Relaxed structures: Sr2PdAl

In Sr2PdAl, every Pd atom was replaced by Zn, Rh or Au. Each began in the structure of Sr2PdAl, and the atoms and the lattice relaxed within its symmetry.

Sr2PdAl (R3m), relaxed in vdW-DF2 (VASP):
{"group": "R3m", "cell": {"a": 4.484, "c": 24.478}, "sites": [["Al", "3a", 0, 0, 0.2454], ["Pd", "3a", 0, 0, 0.5792], ["Sr", "3a", 0, 0, 0.0025], ["Sr", "3a", 0, 0, 0.8218]]}

Sr2PdAl (R3m), relaxed in rev-vdW-DF2 (VASP):
{"group": "R3m", "cell": {"a": 4.376, "c": 24.155}, "sites": [["Al", "3a", 0, 0, 0.7545], ["Pd", "3a", 0, 0, 0.4209], ["Sr", "3a", 0, 0, 0.1772], ["Sr", "3a", 0, 0, 0.9985]]}

Sr2PdAl (R3m), relaxed in r2SCAN+D3(BJ)-ATM+SOC (our DFT code):
{"group": "R3m", "cell": {"a": 4.36, "c": 24.763}, "sites": [["Al", "3a", 0, 0, 0.2455], ["Pd", "3a", 0, 0, 0.579], ["Sr", "3a", 0, 0, 0.0004], ["Sr", "3a", 0, 0, 0.824]]}

Sr2ZnAl (R3m), relaxed in PBEsol (our DFT code):
{"group": "R3m", "cell": {"a": 4.472, "c": 23.858}, "sites": [["Al", "3a", 0, 0, 0.2453], ["Sr", "3a", 0, 0, 0.0006], ["Sr", "3a", 0, 0, 0.8239], ["Zn", "3a", 0, 0, 0.5791]]}

Sr2ZnAl (R3m), relaxed in vdW-DF2 (VASP):
{"group": "R3m", "cell": {"a": 4.586, "c": 24.311}, "sites": [["Al", "3a", 0, 0, 0.245], ["Sr", "3a", 0, 0, 0.0032], ["Sr", "3a", 0, 0, 0.8213], ["Zn", "3a", 0, 0, 0.5794]]}

Sr2ZnAl (R3m), relaxed in rev-vdW-DF2 (VASP):
{"group": "R3m", "cell": {"a": 4.494, "c": 23.876}, "sites": [["Al", "3a", 0, 0, 0.2452], ["Sr", "3a", 0, 0, 0.0021], ["Sr", "3a", 0, 0, 0.8223], ["Zn", "3a", 0, 0, 0.5792]]}

Sr2ZnAl (R3m), relaxed in r2SCAN+D3(BJ)-ATM+SOC (our DFT code):
{"group": "R3m", "cell": {"a": 4.466, "c": 24.589}, "sites": [["Al", "3a", 0, 0, 0.2453], ["Sr", "3a", 0, 0, 0.0007], ["Sr", "3a", 0, 0, 0.8238], ["Zn", "3a", 0, 0, 0.5791]]}

Sr2RhAl (R3m), relaxed in vdW-DF2 (VASP):
{"group": "R3m", "cell": {"a": 4.36, "c": 24.871}, "sites": [["Al", "3a", 0, 0, 0.7546], ["Rh", "3a", 0, 0, 0.4207], ["Sr", "3a", 0, 0, 0.1781], ["Sr", "3a", 0, 0, 0.9976]]}

Sr2RhAl (R3m), relaxed in rev-vdW-DF2 (VASP):
{"group": "R3m", "cell": {"a": 4.27, "c": 24.501}, "sites": [["Al", "3a", 0, 0, 0.2454], ["Rh", "3a", 0, 0, 0.5792], ["Sr", "3a", 0, 0, 0.0011], ["Sr", "3a", 0, 0, 0.8232]]}

Sr2RhAl (R3m), relaxed in r2SCAN+D3(BJ)-ATM+SOC (our DFT code):
{"group": "R3m", "cell": {"a": 4.251, "c": 25.046}, "sites": [["Al", "3a", 0, 0, 0.2454], ["Rh", "3a", 0, 0, 0.5792], ["Sr", "3a", 0, 0, 0.0002], ["Sr", "3a", 0, 0, 0.8241]]}

Sr2AuAl (R3m), relaxed in vdW-DF2 (VASP):
{"group": "R3m", "cell": {"a": 4.642, "c": 23.87}, "sites": [["Al", "3a", 0, 0, 0.7547], ["Au", "3a", 0, 0, 0.4208], ["Sr", "3a", 0, 0, 0.1773], ["Sr", "3a", 0, 0, 0.9984]]}

Sr2AuAl (R3m), relaxed in rev-vdW-DF2 (VASP):
{"group": "R3m", "cell": {"a": 4.513, "c": 23.549}, "sites": [["Al", "3a", 0, 0, 0.2455], ["Au", "3a", 0, 0, 0.579], ["Sr", "3a", 0, 0, 0.0009], ["Sr", "3a", 0, 0, 0.8235]]}

Sr2AuAl (R3m), relaxed in r2SCAN+D3(BJ)-ATM+SOC (our DFT code):
{"group": "R3m", "cell": {"a": 4.48, "c": 24.234}, "sites": [["Al", "3a", 0, 0, 0.2455], ["Au", "3a", 0, 0, 0.579], ["Sr", "3a", 0, 0, 0.8254], ["Sr", "3a", 0, 0, 0.999]]}

Sr2AuAl (R3m), held on the lattice of Sr2PdAl, relaxed in r2SCAN (our DFT code) (doubtful: two programs disagree under PBEsol):
{"group": "R3m", "cell": {"a": 4.381, "c": 24.997}, "sites": [["Al", "3a", 0, 0, 0.7545], ["Au", "3a", 0, 0, 0.4211], ["Sr", "3a", 0, 0, 0.0002], ["Sr", "3a", 0, 0, 0.1753]]}

Sr2AuAl (R3m), held on the lattice of Sr2PdAl, relaxed in PBEsol (our DFT code) (doubtful: two programs disagree under PBEsol):
{"group": "R3m", "cell": {"a": 4.357, "c": 24.18}, "sites": [["Al", "3a", 0, 0, 0.2456], ["Au", "3a", 0, 0, 0.5789], ["Sr", "3a", 0, 0, 0.0008], ["Sr", "3a", 0, 0, 0.8237]]}

Sr2AuAl (R3m), held on the lattice of Sr2PdAl, relaxed in vdW-DF2 (VASP):
{"group": "R3m", "cell": {"a": 4.484, "c": 24.481}, "sites": [["Al", "3a", 0, 0, 0.2455], ["Au", "3a", 0, 0, 0.5789], ["Sr", "3a", 0, 0, 0.0038], ["Sr", "3a", 0, 0, 0.8207]]}

Sr2AuAl (R3m), held on the lattice of Sr2PdAl, relaxed in rev-vdW-DF2 (VASP):
{"group": "R3m", "cell": {"a": 4.376, "c": 24.153}, "sites": [["Al", "3a", 0, 0, 0.2456], ["Au", "3a", 0, 0, 0.5788], ["Sr", "3a", 0, 0, 0.0021], ["Sr", "3a", 0, 0, 0.8223]]}

Sr2AuAl (R3m), held on the lattice of Sr2PdAl, relaxed in r2SCAN+D3(BJ)-ATM+SOC (our DFT code):
{"group": "R3m", "cell": {"a": 4.36, "c": 24.761}, "sites": [["Al", "3a", 0, 0, 0.2455], ["Au", "3a", 0, 0, 0.5789], ["Sr", "3a", 0, 0, 0.0006], ["Sr", "3a", 0, 0, 0.8238]]}
